Relaxed structures: NiAu2Zn3

In NiAu2Zn3, a fraction x of the Au atoms was replaced by Pd. Every composition used one cell of 12 atoms with 4 of these sites, and the atoms and the lattice relaxed.

NiAu2Zn3 (P4/mmm), relaxed in PBEsol (our DFT code):
{"group": "P4/mmm", "cell": {"a": 2.993, "c": 9.407}, "sites": [["Au", "2g", 0, 0, 0.3168], ["Ni", "1a", 0, 0, 0], ["Zn", "1d", 0.5, 0.5, 0.5], ["Zn", "2h", 0.5, 0.5, 0.1389]]}

NiAu2Zn3 (P4/mmm), relaxed in SG4 (VASP):
{"group": "P4/mmm", "cell": {"a": 2.995, "c": 9.403}, "sites": [["Au", "2g", 0, 0, 0.3172], ["Ni", "1a", 0, 0, 0], ["Zn", "1d", 0.5, 0.5, 0.5], ["Zn", "2h", 0.5, 0.5, 0.1396]]}

NiAu2Zn3 (P4/mmm), relaxed in HISS (our DFT code):
{"group": "P4/mmm", "cell": {"a": 3.015, "c": 9.506}, "sites": [["Au", "2g", 0, 0, 0.3164], ["Ni", "1a", 0, 0, 0], ["Zn", "1d", 0.5, 0.5, 0.5], ["Zn", "2h", 0.5, 0.5, 0.1378]]}

NiAu2Zn3 (P4/mmm), relaxed in HSE06 (our DFT code):
{"group": "P4/mmm", "cell": {"a": 3.028, "c": 9.532}, "sites": [["Au", "2g", 0, 0, 0.3165], ["Ni", "1a", 0, 0, 0], ["Zn", "1d", 0.5, 0.5, 0.5], ["Zn", "2h", 0.5, 0.5, 0.1384]]}

Ni2PdAu3Zn6 (I4mm), relaxed in PBEsol (our DFT code):
{"group": "I4mm", "cell": {"a": 4.119, "c": 19.482}, "sites": [["Au", "2a", 0, 0, 0.3366], ["Au", "2a", 0, 0, 0.6591], ["Au", "2a", 0, 0, 0.8424], ["Ni", "2a", 0, 0, 0.0018], ["Ni", "2a", 0, 0, 0.501], ["Pd", "2a", 0, 0, 0.1591], ["Zn", "4b", 0, 0.5, 0.072], ["Zn", "4b", 0, 0.5, 0.2469], ["Zn", "4b", 0, 0.5, 0.4311]]}

NiPdAuZn3 (I4/mmm), relaxed in PBEsol (our DFT code):
{"group": "I4/mmm", "cell": {"a": 3.91, "c": 21.179}, "sites": [["Au", "4e", 0, 0, 0.3376], ["Ni", "2a", 0, 0, 0], ["Ni", "2b", 0, 0, 0.5], ["Pd", "4e", 0, 0, 0.1606], ["Zn", "4d", 0, 0.5, 0.25], ["Zn", "8g", 0, 0.5, 0.0726]]}

NiPdAuZn3 (I4/mmm), relaxed in SG4 (VASP):
{"group": "I4/mmm", "cell": {"a": 3.91, "c": 21.214}, "sites": [["Au", "4e", 0, 0, 0.3376], ["Ni", "2a", 0, 0, 0], ["Ni", "2b", 0, 0, 0.5], ["Pd", "4e", 0, 0, 0.1607], ["Zn", "4d", 0, 0.5, 0.25], ["Zn", "8g", 0, 0.5, 0.0729]]}

NiPdAuZn3 (I4/mmm), relaxed in HISS (our DFT code):
{"group": "I4/mmm", "cell": {"a": 3.946, "c": 21.28}, "sites": [["Au", "4e", 0, 0, 0.338], ["Ni", "2a", 0, 0, 0], ["Ni", "2b", 0, 0, 0.5], ["Pd", "4e", 0, 0, 0.1605], ["Zn", "4d", 0, 0.5, 0.25], ["Zn", "8g", 0, 0.5, 0.0718]]}

NiPdAuZn3 (I4/mmm), relaxed in HSE06 (our DFT code):
{"group": "I4/mmm", "cell": {"a": 3.953, "c": 21.426}, "sites": [["Au", "4e", 0, 0, 0.3377], ["Ni", "2a", 0, 0, 0], ["Ni", "2b", 0, 0, 0.5], ["Pd", "4e", 0, 0, 0.1606], ["Zn", "4d", 0, 0.5, 0.25], ["Zn", "8g", 0, 0.5, 0.0723]]}

Ni2Pd3AuZn6 (I4mm), relaxed in PBEsol (our DFT code):
{"group": "I4mm", "cell": {"a": 3.943, "c": 20.432}, "sites": [["Au", "2a", 0, 0, 0.8372], ["Ni", "2a", 0, 0, 0.0023], ["Ni", "2a", 0, 0, 0.5015], ["Pd", "2a", 0, 0, 0.1617], ["Pd", "2a", 0, 0, 0.3369], ["Pd", "2a", 0, 0, 0.6603], ["Zn", "4b", 0, 0.5, 0.0758], ["Zn", "4b", 0, 0.5, 0.2462], ["Zn", "4b", 0, 0.5, 0.428]]}

NiPd2Zn3 (P4/mmm), relaxed in r2SCAN (our DFT code):
{"group": "P4/mmm", "cell": {"a": 2.855, "c": 9.673}, "sites": [["Ni", "1a", 0, 0, 0], ["Pd", "2g", 0, 0, 0.325], ["Zn", "1d", 0.5, 0.5, 0.5], ["Zn", "2h", 0.5, 0.5, 0.1502]]}

NiPd2Zn3 (P4/mmm), relaxed in PBEsol (our DFT code):
{"group": "P4/mmm", "cell": {"a": 2.832, "c": 9.7}, "sites": [["Ni", "1a", 0, 0, 0], ["Pd", "2g", 0, 0, 0.325], ["Zn", "1d", 0.5, 0.5, 0.5], ["Zn", "2h", 0.5, 0.5, 0.1508]]}

NiPd2Zn3 (P4/mmm), relaxed in SG4 (VASP):
{"group": "P4/mmm", "cell": {"a": 2.835, "c": 9.713}, "sites": [["Ni", "1a", 0, 0, 0], ["Pd", "2g", 0, 0, 0.3251], ["Zn", "1d", 0.5, 0.5, 0.5], ["Zn", "2h", 0.5, 0.5, 0.1511]]}
